Relaxed structures: Zr2SbP

In Zr2SbP, every Zr atom was replaced by Sc or Ti. Each began in the structure of Zr2SbP, and the atoms and the lattice relaxed within its symmetry.

Zr2SbP (P63/mmc), relaxed in optB86b-vdW (VASP):
{"group": "P6_3/mmc", "cell": {"a": 3.82, "c": 13.328}, "sites": [["P", "2a", 0, 0, 0], ["Sb", "2c", "1/3", "2/3", 0.25], ["Zr", "4f", "1/3", "2/3", 0.6027]]}

Zr2SbP (P63/mmc), relaxed in SCAN+rVV10 (VASP):
{"group": "P6_3/mmc", "cell": {"a": 3.814, "c": 13.29}, "sites": [["P", "2a", 0, 0, 0], ["Sb", "2c", "1/3", "2/3", 0.25], ["Zr", "4f", "1/3", "2/3", 0.6031]]}

Zr2SbP (P63/mmc), relaxed in rSCAN (VASP):
{"group": "P6_3/mmc", "cell": {"a": 3.837, "c": 13.319}, "sites": [["P", "2a", 0, 0, 0], ["Sb", "2c", "1/3", "2/3", 0.25], ["Zr", "4f", "1/3", "2/3", 0.6027]]}

Zr2SbP (P63/mmc), relaxed in HSE06 (our DFT code):
{"group": "P6_3/mmc", "cell": {"a": 3.816, "c": 13.28}, "sites": [["P", "2a", 0, 0, 0], ["Sb", "2c", "1/3", "2/3", 0.25], ["Zr", "4f", "1/3", "2/3", 0.6027]]}

Zr2SbP (P63/mmc), relaxed in LDA (SIESTA):
{"group": "P6_3/mmc", "cell": {"a": 3.777, "c": 13.176}, "sites": [["P", "2a", 0, 0, 0], ["Sb", "2c", "1/3", "2/3", 0.25], ["Zr", "4f", "1/3", "2/3", 0.6026]]}

Sc2SbP (P63/mmc), relaxed in optB86b-vdW (VASP):
{"group": "P6_3/mmc", "cell": {"a": 3.875, "c": 13.287}, "sites": [["P", "2a", 0, 0, 0], ["Sb", "2c", "1/3", "2/3", 0.25], ["Sc", "4f", "1/3", "2/3", 0.6081]]}

Sc2SbP (P63/mmc), relaxed in SCAN+rVV10 (VASP):
{"group": "P6_3/mmc", "cell": {"a": 3.895, "c": 13.242}, "sites": [["P", "2a", 0, 0, 0], ["Sb", "2c", "1/3", "2/3", 0.25], ["Sc", "4f", "1/3", "2/3", 0.6091]]}

Sc2SbP (P63/mmc), relaxed in rSCAN (VASP):
{"group": "P6_3/mmc", "cell": {"a": 3.919, "c": 13.24}, "sites": [["P", "2a", 0, 0, 0], ["Sb", "2c", "1/3", "2/3", 0.25], ["Sc", "4f", "1/3", "2/3", 0.6093]]}

Sc2SbP (P63/mmc), relaxed in LDA (SIESTA):
{"group": "P6_3/mmc", "cell": {"a": 3.782, "c": 13.279}, "sites": [["P", "2a", 0, 0, 0], ["Sb", "2c", "1/3", "2/3", 0.25], ["Sc", "4f", "1/3", "2/3", 0.6067]]}

Ti2SbP (P63/mmc), relaxed in optB86b-vdW (VASP):
{"group": "P6_3/mmc", "cell": {"a": 3.624, "c": 12.563}, "sites": [["P", "2a", 0, 0, 0], ["Sb", "2c", "1/3", "2/3", 0.25], ["Ti", "4f", "1/3", "2/3", 0.6004]]}

Ti2SbP (P63/mmc), relaxed in SCAN+rVV10 (VASP):
{"group": "P6_3/mmc", "cell": {"a": 3.614, "c": 12.521}, "sites": [["P", "2a", 0, 0, 0], ["Sb", "2c", "1/3", "2/3", 0.25], ["Ti", "4f", "1/3", "2/3", 0.6006]]}

Ti2SbP (P63/mmc), relaxed in rSCAN (VASP):
{"group": "P6_3/mmc", "cell": {"a": 3.633, "c": 12.561}, "sites": [["P", "2a", 0, 0, 0], ["Sb", "2c", "1/3", "2/3", 0.25], ["Ti", "4f", "1/3", "2/3", 0.6005]]}

Ti2SbP (P63/mmc), relaxed in LDA (SIESTA):
{"group": "P6_3/mmc", "cell": {"a": 3.576, "c": 12.43}, "sites": [["P", "2a", 0, 0, 0], ["Sb", "2c", "1/3", "2/3", 0.25], ["Ti", "4f", "1/3", "2/3", 0.6001]]}

Ti2SbP (P63/mmc), held on the lattice of Zr2SbP, relaxed in r2SCAN (our DFT code):
{"group": "P6_3/mmc", "cell": {"a": 3.844, "c": 13.318}, "sites": [["P", "2a", 0, 0, 0], ["Sb", "2c", "1/3", "2/3", 0.25], ["Ti", "4f", "1/3", "2/3", 0.5981]]}

Ti2SbP (P63/mmc), held on the lattice of Zr2SbP, relaxed in PBEsol (our DFT code):
{"group": "P6_3/mmc", "cell": {"a": 3.79, "c": 13.254}, "sites": [["P", "2a", 0, 0, 0], ["Sb", "2c", "1/3", "2/3", 0.25], ["Ti", "4f", "1/3", "2/3", 0.5974]]}

Ti2SbP (P63/mmc), held on the lattice of Zr2SbP, relaxed in optB86b-vdW (VASP):
{"group": "P6_3/mmc", "cell": {"a": 3.82, "c": 13.328}, "sites": [["P", "2a", 0, 0, 0], ["Sb", "2c", "1/3", "2/3", 0.25], ["Ti", "4f", "1/3", "2/3", 0.5976]]}

Ti2SbP (P63/mmc), held on the lattice of Zr2SbP, relaxed in SCAN+rVV10 (VASP):
{"group": "P6_3/mmc", "cell": {"a": 3.814, "c": 13.29}, "sites": [["P", "2a", 0, 0, 0], ["Sb", "2c", "1/3", "2/3", 0.25], ["Ti", "4f", "1/3", "2/3", 0.5983]]}

Ti2SbP (P63/mmc), held on the lattice of Zr2SbP, relaxed in rSCAN (VASP):
{"group": "P6_3/mmc", "cell": {"a": 3.837, "c": 13.319}, "sites": [["P", "2a", 0, 0, 0], ["Sb", "2c", "1/3", "2/3", 0.25], ["Ti", "4f", "1/3", "2/3", 0.5977]]}

Ti2SbP (P63/mmc), held on the lattice of Zr2SbP, relaxed in HSE06 (our DFT code):
{"group": "P6_3/mmc", "cell": {"a": 3.816, "c": 13.28}, "sites": [["P", "2a", 0, 0, 0], ["Sb", "2c", "1/3", "2/3", 0.25], ["Ti", "4f", "1/3", "2/3", 0.597]]}

Ti2SbP (P63/mmc), held on the lattice of Zr2SbP, relaxed in LDA (SIESTA):
{"group": "P6_3/mmc", "cell": {"a": 3.777, "c": 13.177}, "sites": [["P", "2a", 0, 0, 0], ["Sb", "2c", "1/3", "2/3", 0.25], ["Ti", "4f", "1/3", "2/3", 0.5972]]}
